Relaxed structures: Mn3Fe3Co2Ni2

Biaxial strain was applied to Mn3Fe3Co2Ni2 in the (001) plane. Positive strain is tensile. The atoms and the rest of the lattice relaxed, so that the only stress is the imposed one.

Mn3Fe3Co2Ni2 (P4mm), -0.75% biaxial strain in the (001) plane, spin-polarized, relaxed in PBEsol (VASP) (doubtful):
{"group": "P4mm", "cell": {"a": 2.417, "c": 17.638}, "sites": [["Co", "1b", 0.5, 0.5, 0.1982], ["Co", "1b", 0.5, 0.5, 0.6002], ["Fe", "1a", 0, 0, 0.0999], ["Fe", "1a", 0, 0, 0.2989], ["Fe", "1a", 0, 0, 0.9016], ["Mn", "1a", 0, 0, 0.5021], ["Mn", "1a", 0, 0, 0.6982], ["Mn", "1b", 0.5, 0.5, 0.0002], ["Ni", "1b", 0.5, 0.5, 0.4021], ["Ni", "1b", 0.5, 0.5, 0.7987]]}

Mn3Fe3Co2Ni2 (P4mm), -1.5% biaxial strain in the (001) plane, spin-polarized, relaxed in PBEsol (VASP) (doubtful):
{"group": "P4mm", "cell": {"a": 2.399, "c": 17.762}, "sites": [["Co", "1b", 0.5, 0.5, 0.1981], ["Co", "1b", 0.5, 0.5, 0.6003], ["Fe", "1a", 0, 0, 0.0999], ["Fe", "1a", 0, 0, 0.2988], ["Fe", "1a", 0, 0, 0.9016], ["Mn", "1a", 0, 0, 0.5021], ["Mn", "1a", 0, 0, 0.6983], ["Mn", "1b", 0.5, 0.5, 0.0002], ["Ni", "1b", 0.5, 0.5, 0.4021], ["Ni", "1b", 0.5, 0.5, 0.7987]]}

Mn3Fe3Co2Ni2 (P4mm), -2.25% biaxial strain in the (001) plane, spin-polarized, relaxed in PBEsol (VASP) (doubtful):
{"group": "P4mm", "cell": {"a": 2.38, "c": 17.89}, "sites": [["Co", "1b", 0.5, 0.5, 0.198], ["Co", "1b", 0.5, 0.5, 0.6004], ["Fe", "1a", 0, 0, 0.0998], ["Fe", "1a", 0, 0, 0.2988], ["Fe", "1a", 0, 0, 0.9016], ["Mn", "1a", 0, 0, 0.502], ["Mn", "1a", 0, 0, 0.6984], ["Mn", "1b", 0.5, 0.5, 0.0003], ["Ni", "1b", 0.5, 0.5, 0.4021], ["Ni", "1b", 0.5, 0.5, 0.7987]]}

Mn3Fe3Co2Ni2 (P4mm), -2.25% biaxial strain in the (001) plane, other dimensions held, spin-polarized, relaxed in PBEsol (VASP) (doubtful):
{"group": "P4mm", "cell": {"a": 2.38, "c": 17.527}, "sites": [["Co", "1b", 0.5, 0.5, 0.1983], ["Co", "1b", 0.5, 0.5, 0.6003], ["Fe", "1a", 0, 0, 0.1], ["Fe", "1a", 0, 0, 0.2983], ["Fe", "1a", 0, 0, 0.9021], ["Mn", "1a", 0, 0, 0.5015], ["Mn", "1a", 0, 0, 0.6988], ["Mn", "1b", 0.5, 0.5, 0.0004], ["Ni", "1b", 0.5, 0.5, 0.4013], ["Ni", "1b", 0.5, 0.5, 0.7992]]}
